Relaxed structures: ZnO

Shear strain was applied to ZnO between [1-100] and [11-20]. The strain is the decrease of the right angle between them, in hundredths of a radian. Only the atoms relaxed in the strained cells.

ZnO (P63mc), relaxed in BLYP (SIESTA):
{"group": "P6_3mc", "cell": {"a": 3.314, "c": 5.354}, "sites": [["O", "2b", "1/3", "2/3", 0.3789], ["Zn", "2b", "1/3", "2/3", 0.0001]]}

ZnO (P63mc), +1.5% shear strain between [1-100] and [11-20], relaxed in HSE06 (our DFT code):
{"group": "P2_1", "cell": {"a": 3.229, "b": 5.222, "c": 3.25, "beta": 119.35}, "sites": [["O", "2a", 0.3333, 0.6203, 0.6694], ["Zn", "2a", "1/3", 0.0007, 0.6681]]}

ZnO (P63mc), +1.5% shear strain between [1-100] and [11-20], relaxed in PBEsol (our DFT code):
{"group": "P2_1", "cell": {"a": 3.209, "b": 5.214, "c": 3.23, "beta": 119.35}, "sites": [["O", "2a", 0.3333, 0.621, 0.6696], ["Zn", "2a", 0.3333, 0, 0.6681]]}

ZnO (P63mc), +1.5% shear strain between [1-100] and [11-20], relaxed in r2SCAN (our DFT code):
{"group": "P2_1", "cell": {"a": 3.214, "b": 5.212, "c": 3.235, "beta": 119.35}, "sites": [["O", "2a", 0.3333, 0.6207, 0.6695], ["Zn", "2a", 0.3333, 0.0003, 0.6682]]}

ZnO (P63mc), +1.5% shear strain between [1-100] and [11-20], relaxed in BLYP (SIESTA):
{"group": "P2_1", "cell": {"a": 3.292, "b": 5.354, "c": 3.314, "beta": 119.35}, "sites": [["O", "2a", 0.3332, 0.6212, 0.6694], ["Zn", "2a", 0.3333, 0.9998, 0.6679]]}

ZnO (P63mc), +3% shear strain between [1-100] and [11-20], relaxed in HSE06 (our DFT code):
{"group": "P2_1", "cell": {"a": 3.208, "b": 5.222, "c": 3.25, "beta": 118.71}, "sites": [["O", "2a", 0.3331, 0.6202, 0.672], ["Zn", "2a", 0.3333, 0.0008, 0.6695]]}

ZnO (P63mc), +3% shear strain between [1-100] and [11-20], relaxed in PBEsol (our DFT code):
{"group": "P2_1", "cell": {"a": 3.188, "b": 5.214, "c": 3.23, "beta": 118.71}, "sites": [["O", "2a", 0.333, 0.621, 0.6724], ["Zn", "2a", 0.3334, 0, 0.6696]]}

ZnO (P63mc), +3% shear strain between [1-100] and [11-20], relaxed in r2SCAN (our DFT code):
{"group": "P2_1", "cell": {"a": 3.193, "b": 5.212, "c": 3.236, "beta": 118.71}, "sites": [["O", "2a", 0.333, 0.6207, 0.6722], ["Zn", "2a", 0.3333, 0.0003, 0.6698]]}

ZnO (P63mc), +3% shear strain between [1-100] and [11-20], relaxed in BLYP (SIESTA):
{"group": "P2_1", "cell": {"a": 3.271, "b": 5.354, "c": 3.314, "beta": 118.71}, "sites": [["O", "2a", 0.333, 0.6212, 0.6724], ["Zn", "2a", 0.3335, 0.9998, 0.6687]]}

ZnO (P63mc), +4.5% shear strain between [1-100] and [11-20], relaxed in HSE06 (our DFT code):
{"group": "P2_1", "cell": {"a": 3.187, "b": 5.222, "c": 3.251, "beta": 118.05}, "sites": [["O", "2a", 0.3327, 0.6202, 0.6746], ["Zn", "2a", 0.3333, 0.0008, 0.671]]}

ZnO (P63mc), +4.5% shear strain between [1-100] and [11-20], relaxed in PBEsol (our DFT code):
{"group": "P2_1", "cell": {"a": 3.167, "b": 5.214, "c": 3.231, "beta": 118.05}, "sites": [["O", "2a", 0.3327, 0.621, 0.6751], ["Zn", "2a", 0.3334, 0, 0.6711]]}

ZnO (P63mc), +4.5% shear strain between [1-100] and [11-20], relaxed in r2SCAN (our DFT code):
{"group": "P2_1", "cell": {"a": 3.172, "b": 5.212, "c": 3.236, "beta": 118.05}, "sites": [["O", "2a", 0.3327, 0.6207, 0.6749], ["Zn", "2a", 0.3334, 0.0003, 0.6713]]}

ZnO (P63mc), +4.5% shear strain between [1-100] and [11-20], relaxed in LDA (VASP):
{"group": "P2_1", "cell": {"a": 3.135, "b": 5.167, "c": 3.198, "beta": 118.05}, "sites": [["O", "2a", 0.3326, 0.6212, 0.6748], ["Zn", "2a", 0.3334, 0.9998, 0.6718]]}

ZnO (P63mc), +4.5% shear strain between [1-100] and [11-20], relaxed in BLYP (SIESTA):
{"group": "P2_1", "cell": {"a": 3.249, "b": 5.354, "c": 3.314, "beta": 118.05}, "sites": [["O", "2a", 0.3324, 0.6212, 0.6753], ["Zn", "2a", 0.3338, 0.9998, 0.6696]]}
